Relaxed structures: ScVO4

In ScVO4, one Sc atom in 6 was replaced by Pt or Au. All runs used one cell of 36 atoms, in which the atoms and the lattice relaxed.

ScVO4 (I41/amd), relaxed in PBEsol0:
{"group": "I4_1/amd", "origin": 2, "cell": {"a": 6.724, "c": 6.043}, "sites": [["O", "16h", 0, 0.0578, 0.1969], ["Sc", "4a", 0, 0.25, 0.875], ["V", "4b", 0, 0.25, 0.375]]}

Pt substituting for Sc in ScVO4 (I41/amd), 1 in 6, spin-polarized, relaxed in HSE06:
36
Lattice="0.0099 6.71 0.0484 6.7332 0.0098 0.0191 3.3353 -3.4174 -9.2983" pbc="T T T"
V 6.568 -0.035 -9.087
O 7.949 3.279 -8.887
O 5.377 3.29 -8.716
O 7.924 0.027 -8.019
O 5.267 0.017 -7.947
Pt 3.219 0.055 -7.71
V 6.724 3.323 -7.702
O 3.244 -1.978 -7.519
O 3.249 2.07 -7.459
O 6.824 -2.064 -6.704
O 6.829 2.057 -6.572
V 3.373 3.415 -6.34
Sc 6.839 -0.015 -6.035
O 2.22 -0.011 -5.66
O 4.765 3.396 -5.458
O 4.893 0.026 -5.285
O 2.195 3.367 -5.128
Sc 6.813 3.33 -4.696
V 3.458 0.002 -4.479
O 6.902 -1.325 -4.221
O 6.901 1.273 -4.114
O 3.351 5.375 -3.401
O 3.341 1.286 -3.347
V 6.78 -0.067 -3.084
Sc 3.271 3.346 -2.921
O 5.358 3.352 -2.804
O 1.24 3.33 -2.714
O 5.421 -0.166 -2.086
O 1.292 -0.149 -1.952
V 6.625 3.263 -1.662
Sc 3.358 -0.001 -1.477
O 3.255 2.092 -0.874
O 3.261 4.617 -0.929
O 6.608 1.841 -0.833
O 6.668 4.524 -0.525
Sc 6.707 6.61 -0.066

Pt substituting for Sc in ScVO4 (I41/amd), 1 in 6, spin-polarized, relaxed in PBEsol:
36
Lattice="0.0145 6.6999 0.0543 6.7205 0.0145 0.0082 3.3416 -3.4182 -9.2777" pbc="T T T"
V 6.548 -0.04 -9.06
O 7.955 3.263 -8.887
O 5.363 3.28 -8.699
O 7.924 0.041 -8.009
O 5.249 0.023 -7.891
Pt 3.218 0.067 -7.698
V 6.729 3.319 -7.687
O 3.237 -1.95 -7.532
O 3.244 2.071 -7.438
O 6.859 -2.04 -6.701
O 6.863 2.046 -6.549
V 3.394 3.431 -6.328
Sc 6.838 -0.012 -6.024
O 2.23 -0.019 -5.668
O 4.828 3.413 -5.487
O 4.924 0.024 -5.254
O 2.234 3.37 -5.068
Sc 6.84 3.327 -4.699
V 3.461 0.005 -4.459
O 6.925 -1.332 -4.235
O 6.914 1.286 -4.114
O 3.338 5.36 -3.375
O 3.333 1.294 -3.319
V 6.765 -0.071 -3.089
Sc 3.252 3.343 -2.881
O 5.331 3.363 -2.832
O 1.23 3.322 -2.709
O 5.396 -0.21 -2.084
O 1.292 -0.174 -1.932
V 6.591 3.252 -1.675
Sc 3.349 -0.003 -1.479
O 6.563 1.802 -0.868
O 3.231 2.075 -0.882
O 3.236 4.617 -0.945
O 6.662 4.496 -0.486
Sc 6.694 6.592 -0.078

Pt substituting for Sc in ScVO4 (I41/amd), 1 in 6, spin-polarized, relaxed in r2SCAN:
36
Lattice="0.012 6.7182 0.0444 6.7374 0.012 0.0126 3.3452 -3.4148 -9.3234" pbc="T T T"
V 6.577 -0.033 -9.124
O 7.97 3.28 -8.926
O 5.379 3.293 -8.743
O 7.943 0.037 -8.053
O 5.277 0.024 -7.956
Pt 3.231 0.061 -7.74
V 6.741 3.331 -7.73
O 3.25 -1.974 -7.554
O 3.255 2.078 -7.472
O 6.853 -2.053 -6.725
O 6.856 2.059 -6.589
V 3.388 3.43 -6.354
Sc 6.843 -0.009 -6.062
O 2.215 -0.011 -5.687
O 4.799 3.415 -5.474
O 4.91 0.03 -5.31
O 2.212 3.379 -5.115
Sc 6.832 3.342 -4.715
V 3.459 0.01 -4.497
O 6.919 -1.325 -4.243
O 6.913 1.291 -4.131
O 3.34 1.301 -3.362
O 3.348 5.386 -3.415
V 6.783 -0.061 -3.099
Sc 3.27 3.359 -2.947
O 5.355 3.373 -2.825
O 1.242 3.34 -2.72
O 5.413 -0.177 -2.096
O 1.296 -0.152 -1.949
V 6.623 3.275 -1.673
Sc 3.361 -0.006 -1.488
O 3.26 4.623 -0.957
O 3.253 2.076 -0.887
O 6.599 1.837 -0.844
O 6.679 4.535 -0.513
Sc 6.715 6.625 -0.073

Pt substituting for Sc in ScVO4 (I41/amd), 1 in 6, spin-polarized, relaxed in PBEsol0:
36
Lattice="0.0129 6.6567 0.044 6.6766 0.0128 0.0127 3.3143 -3.3833 -9.2146" pbc="T T T"
V 6.514 -0.03 -9.007
O 7.894 3.253 -8.82
O 5.335 3.267 -8.642
O 7.871 0.037 -7.958
O 5.228 0.024 -7.856
Pt 3.201 0.06 -7.65
V 6.68 3.302 -7.639
O 3.219 -1.956 -7.477
O 3.226 2.056 -7.387
O 6.795 -2.037 -6.645
O 6.797 2.045 -6.513
V 3.358 3.401 -6.291
Sc 6.788 -0.007 -5.987
O 2.206 -0.013 -5.62
O 4.757 3.388 -5.437
O 4.865 0.027 -5.232
O 2.205 3.352 -5.059
Sc 6.774 3.313 -4.661
V 3.43 0.01 -4.439
O 6.861 -1.308 -4.191
O 6.851 1.275 -4.084
O 3.317 5.344 -3.363
O 3.311 1.287 -3.315
V 6.721 -0.059 -3.061
Sc 3.238 3.329 -2.902
O 5.31 3.345 -2.807
O 1.224 3.306 -2.694
O 5.368 -0.178 -2.07
O 1.279 -0.15 -1.926
V 6.558 3.245 -1.659
Sc 3.328 -0.005 -1.469
O 3.22 2.067 -0.868
O 3.226 4.578 -0.933
O 6.53 1.821 -0.849
O 6.617 4.486 -0.51
Sc 6.653 6.562 -0.073

Au substituting for Sc in ScVO4 (I41/amd), 1 in 6, relaxed in HSE06:
{"group": "I-4m2", "cell": {"a": 6.71, "c": 18.723}, "sites": [["Au", "2d", 0, 0.5, 0.75], ["O", "8i", 0, 0.1897, 0.3808], ["O", "8i", 0, 0.1946, 0.0577], ["O", "8i", 0, 0.1992, 0.737], ["O", "8i", 0, 0.2979, 0.8747], ["O", "8i", 0, 0.3038, 0.5153], ["O", "8i", 0, 0.3075, 0.1913], ["Sc", "2b", 0, 0, 0.5], ["Sc", "4e", 0, 0, 0.1579], ["Sc", "4f", 0, 0.5, 0.0875], ["V", "2a", 0, 0, 0], ["V", "2c", 0, 0.5, 0.25], ["V", "4e", 0, 0, 0.3235], ["V", "4f", 0, 0.5, 0.5737]]}

Au substituting for Sc in ScVO4 (I41/amd), 1 in 6, relaxed in PBEsol:
{"group": "I-4m2", "cell": {"a": 6.709, "c": 18.646}, "sites": [["Au", "2d", 0, 0.5, 0.75], ["O", "8i", 0, 0.1916, 0.3822], ["O", "8i", 0, 0.1964, 0.0582], ["O", "8i", 0, 0.1994, 0.7373], ["O", "8i", 0, 0.2955, 0.8738], ["O", "8i", 0, 0.3028, 0.5153], ["O", "8i", 0, 0.3059, 0.1907], ["Sc", "2b", 0, 0, 0.5], ["Sc", "4e", 0, 0, 0.1579], ["Sc", "4f", 0, 0.5, 0.0875], ["V", "2a", 0, 0, 0], ["V", "2c", 0, 0.5, 0.25], ["V", "4e", 0, 0, 0.324], ["V", "4f", 0, 0.5, 0.574]]}

Au substituting for Sc in ScVO4 (I41/amd), 1 in 6, relaxed in r2SCAN:
{"group": "I-4m2", "cell": {"a": 6.723, "c": 18.753}, "sites": [["Au", "2d", 0, 0.5, 0.75], ["O", "8i", 0, 0.1908, 0.3823], ["O", "8i", 0, 0.1957, 0.0579], ["O", "8i", 0, 0.1984, 0.7368], ["O", "8i", 0, 0.2966, 0.8736], ["O", "8i", 0, 0.3033, 0.5159], ["O", "8i", 0, 0.3066, 0.1909], ["Sc", "2b", 0, 0, 0.5], ["Sc", "4e", 0, 0, 0.1583], ["Sc", "4f", 0, 0.5, 0.0872], ["V", "2a", 0, 0, 0], ["V", "2c", 0, 0.5, 0.25], ["V", "4e", 0, 0, 0.3244], ["V", "4f", 0, 0.5, 0.5743]]}

Au substituting for Sc in ScVO4 (I41/amd), 1 in 6, relaxed in PBEsol0:
{"group": "I-4m2", "cell": {"a": 6.659, "c": 18.542}, "sites": [["Au", "2d", 0, 0.5, 0.75], ["O", "8i", 0, 0.19, 0.3812], ["O", "8i", 0, 0.195, 0.058], ["O", "8i", 0, 0.1997, 0.7372], ["O", "8i", 0, 0.2973, 0.8743], ["O", "8i", 0, 0.3039, 0.515], ["O", "8i", 0, 0.3071, 0.191], ["Sc", "2b", 0, 0, 0.5], ["Sc", "4e", 0, 0, 0.158], ["Sc", "4f", 0, 0.5, 0.0875], ["V", "2a", 0, 0, 0], ["V", "2c", 0, 0.5, 0.25], ["V", "4e", 0, 0, 0.3235], ["V", "4f", 0, 0.5, 0.5738]]}
